Relaxed structures: GeSb2S2Te2

Hydrostatic pressure was applied to GeSb2S2Te2. The atoms and the lattice relaxed at each pressure.

GeSb2S2Te2 (Cm), unstable to distortion according to a learned potential, relaxed in PBEsol (GPAW):
{"group": "Cm", "cell": {"a": 13.038, "b": 5.74, "c": 11.575, "beta": 115.11}, "sites": [["Ge", "2a", 0.4803, 0.5, 0.9619], ["Ge", "2a", 0.4852, 0.5, 0.4967], ["S", "2a", 0.0227, 0.5, 0.5079], ["S", "2a", 0.2643, 0, 0.6307], ["S", "2a", 0.2866, 0.5, 0.4], ["S", "2a", 0.4841, 0.5, 0.7439], ["Sb", "2a", 0.2513, 0.5, 0.1103], ["Sb", "2a", 0.2594, 0.5, 0.6011], ["Sb", "2a", 0.4706, 0, 0.7289], ["Sb", "2a", 0.4833, 0, 0.2724], ["Te", "2a", 0.0141, 0, 0.2576], ["Te", "2a", 0.2466, 0, 0.1764], ["Te", "2a", 0.2521, 0.5, 0.8672], ["Te", "2a", 0.4993, 0, 0.995]]}

GeSb2S2Te2 (Cm), unstable to distortion according to a learned potential, relaxed in LDA (CP2K):
{"group": "Cm", "cell": {"a": 12.9, "b": 5.726, "c": 11.604, "beta": 114.88}, "sites": [["Ge", "2a", 0.4816, 0.5, 0.9559], ["Ge", "2a", 0.4843, 0.5, 0.4961], ["S", "2a", 0.0231, 0.5, 0.5069], ["S", "2a", 0.2618, 0, 0.6329], ["S", "2a", 0.287, 0.5, 0.4012], ["S", "2a", 0.4871, 0.5, 0.7458], ["Sb", "2a", 0.2496, 0.5, 0.108], ["Sb", "2a", 0.2558, 0.5, 0.6002], ["Sb", "2a", 0.4697, 0, 0.7267], ["Sb", "2a", 0.4854, 0, 0.2708], ["Te", "2a", 0.0168, 0, 0.2628], ["Te", "2a", 0.2479, 0, 0.1831], ["Te", "2a", 0.2526, 0.5, 0.8669], ["Te", "2a", 0.4972, 0, 0.9926]]}

GeSb2S2Te2 (Cm), at 0.5 GPa, relaxed in r2SCAN (VASP):
{"group": "Cm", "cell": {"a": 13.279, "b": 5.831, "c": 11.893, "beta": 114.51}, "sites": [["Ge", "2a", 0.4744, 0.5, 0.9522], ["Ge", "2a", 0.4851, 0.5, 0.4914], ["S", "2a", 0.0245, 0.5, 0.4988], ["S", "2a", 0.2694, 0, 0.6356], ["S", "2a", 0.2926, 0.5, 0.4117], ["S", "2a", 0.4782, 0.5, 0.7484], ["Sb", "2a", 0.2519, 0.5, 0.107], ["Sb", "2a", 0.263, 0.5, 0.6025], ["Sb", "2a", 0.4687, 0, 0.7345], ["Sb", "2a", 0.4812, 0, 0.2757], ["Te", "2a", 0.0005, 0.5, 0.9889], ["Te", "2a", 0.0085, 0, 0.2628], ["Te", "2a", 0.2488, 0, 0.1688], ["Te", "2a", 0.2534, 0.5, 0.8717]]}

GeSb2S2Te2 (Cm), at 0.5 GPa, relaxed in PBEsol (GPAW):
{"group": "Cm", "cell": {"a": 12.904, "b": 5.718, "c": 11.526, "beta": 115.26}, "sites": [["Ge", "2a", 0.4828, 0.5, 0.9627], ["Ge", "2a", 0.4849, 0.5, 0.4972], ["S", "2a", 0.0209, 0.5, 0.5083], ["S", "2a", 0.2617, 0, 0.6286], ["S", "2a", 0.2835, 0.5, 0.3984], ["S", "2a", 0.4867, 0.5, 0.7447], ["Sb", "2a", 0.2511, 0.5, 0.1114], ["Sb", "2a", 0.2569, 0.5, 0.601], ["Sb", "2a", 0.471, 0, 0.7274], ["Sb", "2a", 0.4863, 0, 0.2705], ["Te", "2a", 0.0176, 0, 0.2601], ["Te", "2a", 0.2473, 0, 0.1769], ["Te", "2a", 0.2516, 0.5, 0.8675], ["Te", "2a", 0.4974, 0, 0.9952]]}

GeSb2S2Te2 (Cm), at 0.5 GPa, relaxed in LDA (CP2K):
{"group": "Cm", "cell": {"a": 12.779, "b": 5.705, "c": 11.56, "beta": 115.0}, "sites": [["Ge", "2a", 0.4839, 0.5, 0.4965], ["Ge", "2a", 0.4841, 0.5, 0.9571], ["S", "2a", 0.0211, 0.5, 0.5071], ["S", "2a", 0.2599, 0, 0.6308], ["S", "2a", 0.2842, 0.5, 0.3998], ["S", "2a", 0.49, 0.5, 0.747], ["Sb", "2a", 0.2492, 0.5, 0.109], ["Sb", "2a", 0.2535, 0.5, 0.6002], ["Sb", "2a", 0.4705, 0, 0.7252], ["Sb", "2a", 0.4877, 0, 0.2681], ["Te", "2a", 0.0198, 0, 0.2656], ["Te", "2a", 0.2483, 0, 0.1829], ["Te", "2a", 0.2524, 0.5, 0.8676], ["Te", "2a", 0.4953, 0, 0.9931]]}

GeSb2S2Te2 (Cm), at 1 GPa, relaxed in r2SCAN (VASP):
{"group": "Cm", "cell": {"a": 13.149, "b": 5.808, "c": 11.812, "beta": 114.68}, "sites": [["Ge", "2a", 0.4766, 0.5, 0.9536], ["Ge", "2a", 0.4847, 0.5, 0.4925], ["S", "2a", 0.0238, 0.5, 0.5004], ["S", "2a", 0.2669, 0, 0.6336], ["S", "2a", 0.2899, 0.5, 0.4093], ["S", "2a", 0.481, 0.5, 0.7487], ["Sb", "2a", 0.2518, 0.5, 0.1076], ["Sb", "2a", 0.2608, 0.5, 0.6023], ["Sb", "2a", 0.4688, 0, 0.7337], ["Sb", "2a", 0.4832, 0, 0.2752], ["Te", "2a", 0.0119, 0, 0.2642], ["Te", "2a", 0.2486, 0, 0.1682], ["Te", "2a", 0.2528, 0.5, 0.8707], ["Te", "2a", 0.4992, 0, 0.99]]}

GeSb2S2Te2 (Cm), at 1 GPa, relaxed in PBEsol (GPAW):
{"group": "Cm", "cell": {"a": 12.781, "b": 5.698, "c": 11.484, "beta": 115.39}, "sites": [["Ge", "2a", 0.4849, 0.5, 0.4978], ["Ge", "2a", 0.4853, 0.5, 0.9637], ["S", "2a", 0.0188, 0.5, 0.5086], ["S", "2a", 0.2595, 0, 0.6261], ["S", "2a", 0.2808, 0.5, 0.3972], ["S", "2a", 0.4893, 0.5, 0.7456], ["Sb", "2a", 0.2507, 0.5, 0.1127], ["Sb", "2a", 0.2543, 0.5, 0.601], ["Sb", "2a", 0.4718, 0, 0.7256], ["Sb", "2a", 0.4892, 0, 0.2676], ["Te", "2a", 0.0207, 0, 0.2628], ["Te", "2a", 0.2481, 0, 0.1776], ["Te", "2a", 0.2514, 0.5, 0.8683], ["Te", "2a", 0.4952, 0, 0.9954]]}

GeSb2S2Te2 (Cm), at 1 GPa, relaxed in LDA (CP2K):
{"group": "Cm", "cell": {"a": 12.626, "b": 5.68, "c": 11.531, "beta": 115.04}, "sites": [["Ge", "2a", 0.4835, 0.5, 0.4975], ["Ge", "2a", 0.4888, 0.5, 0.9587], ["S", "2a", 0.0165, 0.5, 0.5081], ["S", "2a", 0.2582, 0, 0.6273], ["S", "2a", 0.2804, 0.5, 0.3994], ["S", "2a", 0.4939, 0.5, 0.7486], ["Sb", "2a", 0.2482, 0.5, 0.111], ["Sb", "2a", 0.2489, 0.5, 0.5998], ["Sb", "2a", 0.4727, 0, 0.7207], ["Sb", "2a", 0.4906, 0, 0.2589], ["Te", "2a", 0.0238, 0, 0.272], ["Te", "2a", 0.2495, 0, 0.1835], ["Te", "2a", 0.253, 0.5, 0.8705], ["Te", "2a", 0.492, 0, 0.9941]]}

GeSb2S2Te2 (Cm), at 1.5 GPa, relaxed in r2SCAN (VASP):
{"group": "Cm", "cell": {"a": 13.037, "b": 5.785, "c": 11.739, "beta": 114.81}, "sites": [["Ge", "2a", 0.4786, 0.5, 0.9551], ["Ge", "2a", 0.4843, 0.5, 0.4935], ["S", "2a", 0.0231, 0.5, 0.502], ["S", "2a", 0.265, 0, 0.632], ["S", "2a", 0.2877, 0.5, 0.4072], ["S", "2a", 0.4835, 0.5, 0.749], ["Sb", "2a", 0.2515, 0.5, 0.1081], ["Sb", "2a", 0.2591, 0.5, 0.6021], ["Sb", "2a", 0.4691, 0, 0.7326], ["Sb", "2a", 0.4847, 0, 0.2744], ["Te", "2a", 0.0146, 0, 0.2653], ["Te", "2a", 0.2483, 0, 0.1678], ["Te", "2a", 0.2525, 0.5, 0.87], ["Te", "2a", 0.498, 0, 0.9909]]}

GeSb2S2Te2 (Cm), at 1.5 GPa, relaxed in PBEsol (GPAW):
{"group": "Cm", "cell": {"a": 12.667, "b": 5.678, "c": 11.452, "beta": 115.52}, "sites": [["Ge", "2a", 0.485, 0.5, 0.4986], ["Ge", "2a", 0.4883, 0.5, 0.9647], ["S", "2a", 0.016, 0.5, 0.5089], ["S", "2a", 0.2577, 0, 0.6236], ["S", "2a", 0.2781, 0.5, 0.3964], ["S", "2a", 0.4916, 0.5, 0.7466], ["Sb", "2a", 0.2504, 0.5, 0.1141], ["Sb", "2a", 0.2514, 0.5, 0.6009], ["Sb", "2a", 0.473, 0, 0.7231], ["Sb", "2a", 0.4919, 0, 0.2631], ["Te", "2a", 0.0235, 0, 0.2664], ["Te", "2a", 0.249, 0, 0.1786], ["Te", "2a", 0.2514, 0.5, 0.8696], ["Te", "2a", 0.4928, 0, 0.9955]]}

GeSb2S2Te2 (Cm), at 1.5 GPa, relaxed in LDA (CP2K):
{"group": "Cm", "cell": {"a": 12.553, "b": 5.663, "c": 11.504, "beta": 115.24}, "sites": [["Ge", "2a", 0.4837, 0.5, 0.498], ["Ge", "2a", 0.4906, 0.5, 0.9591], ["S", "2a", 0.0146, 0.5, 0.5076], ["S", "2a", 0.2564, 0, 0.6272], ["S", "2a", 0.2788, 0.5, 0.3985], ["S", "2a", 0.4954, 0.5, 0.7491], ["Sb", "2a", 0.2476, 0.5, 0.5996], ["Sb", "2a", 0.2485, 0.5, 0.1116], ["Sb", "2a", 0.4732, 0, 0.7203], ["Sb", "2a", 0.4925, 0, 0.2575], ["Te", "2a", 0.0255, 0, 0.2739], ["Te", "2a", 0.2498, 0, 0.1834], ["Te", "2a", 0.253, 0.5, 0.8707], ["Te", "2a", 0.4903, 0, 0.9934]]}
